Relaxed structures: YbC6

One point defect at a time was put into YbC6: C vacancy; Yb vacancy; N interstitial. The perfect cell has 56 atoms. Its lattice was held, and the atoms relaxed.

YbC6 (P63/mmc), relaxed in PBEsol:
{"group": "P6_3/mmc", "cell": {"a": 4.324, "c": 8.722}, "sites": [["C", "12i", 0, 0.3334, 0], ["Yb", "2c", "1/3", "2/3", 0.25]]}

A neutral C vacancy in YbC6 (P63/mmc), 56-atom cell, relaxed in PBEsol:
55
Lattice="-4.3239 -7.4891 0 8.6477 0 0 0 0 8.722" pbc="T T T"
C -3.641 -6.306 0
C -2.921 -5.059 0
C 1.394 -5.035 0.017
C -0.773 -3.813 0.028
C 3.557 -3.803 0.034
C 4.992 -3.81 0.014
C -1.514 -2.622 0
C 2.851 -2.549 0.05
C 1.414 -0.082 0.02
C 2.836 -5.04 0.063
C 0.678 -3.783 0.103
C 1.414 -2.534 0.214
C 0.747 -1.279 0.509
Yb 7.345 -0.965 1.634
Yb -0.09 -5.107 2.187
Yb 4.36 -5.029 2.17
Yb 2.314 -1.125 2.243
C 1.445 -7.487 4.333
C 3.602 -6.24 4.29
C 1.436 -4.98 4.283
C 2.885 -4.985 4.281
C 0.719 -3.738 4.346
C 3.606 -3.738 4.303
C 5.051 -3.732 4.325
C 5.773 -2.486 4.34
C 7.206 -0.001 4.324
C -1.436 -7.483 4.441
C -3.6 -6.235 4.361
C -0.716 -6.235 4.419
C 0.728 -6.239 4.368
C -2.879 -4.987 4.361
C -1.433 -4.981 4.397
C -0.716 -3.733 4.382
C -1.439 -2.492 4.361
C 1.442 -2.492 4.389
C 2.88 -2.489 4.354
C -0.72 -1.247 4.361
C 0.72 -1.249 4.398
C 3.617 -1.246 4.439
C 5.051 -1.247 4.376
C 1.443 -0.001 4.432
Yb 2.192 -6.048 6.479
Yb 4.27 -2.632 6.535
Yb -2.211 -6.228 6.552
Yb -0.184 -1.611 7.087
C 2.843 -7.482 8.213
C 5.747 -0.042 8.508
C 5.033 -1.304 8.619
C -0.748 -6.31 8.688
C 0.691 -6.294 8.672
C 3.546 -6.306 8.702
C -1.472 -5.071 8.708
C 5.733 -2.576 8.694
C 3.59 -1.31 8.704
C 2.865 -0.064 8.659

A neutral Yb vacancy in YbC6 (P63/mmc), 56-atom cell, relaxed in PBEsol:
{"group": "P-6m2", "cell": {"a": 8.648, "c": 8.722}, "sites": [["C", "12o", 0.1659, 0.0003, 0.249], ["C", "12o", 0.1663, 0.4995, 0.2479], ["C", "12o", 0.3323, 0.0003, 0.2514], ["C", "12o", 0.4998, 0.1664, 0.2574], ["Yb", "1c", "1/3", "2/3", 0], ["Yb", "3j", 0.3518, 0.1759, 0], ["Yb", "3k", 0.0149, 0.5075, 0.5]]}

A neutral N interstitial in YbC6 (P63/mmc), 56-atom cell, relaxed in PBEsol:
{"group": "P-6m2", "cell": {"a": 8.648, "c": 8.722}, "sites": [["C", "12o", 0.1667, 0.5, 0.2501], ["C", "12o", 0.1679, 0.0002, 0.2688], ["C", "12o", 0.3335, 0, 0.2498], ["C", "12o", 0.5002, 0.1669, 0.2471], ["N", "1a", 0, 0, 0], ["Yb", "1b", 0, 0, 0.5], ["Yb", "1c", "1/3", "2/3", 0], ["Yb", "3j", 0.2816, 0.1408, 0], ["Yb", "3k", 0.5006, 0.0012, 0.5]]}
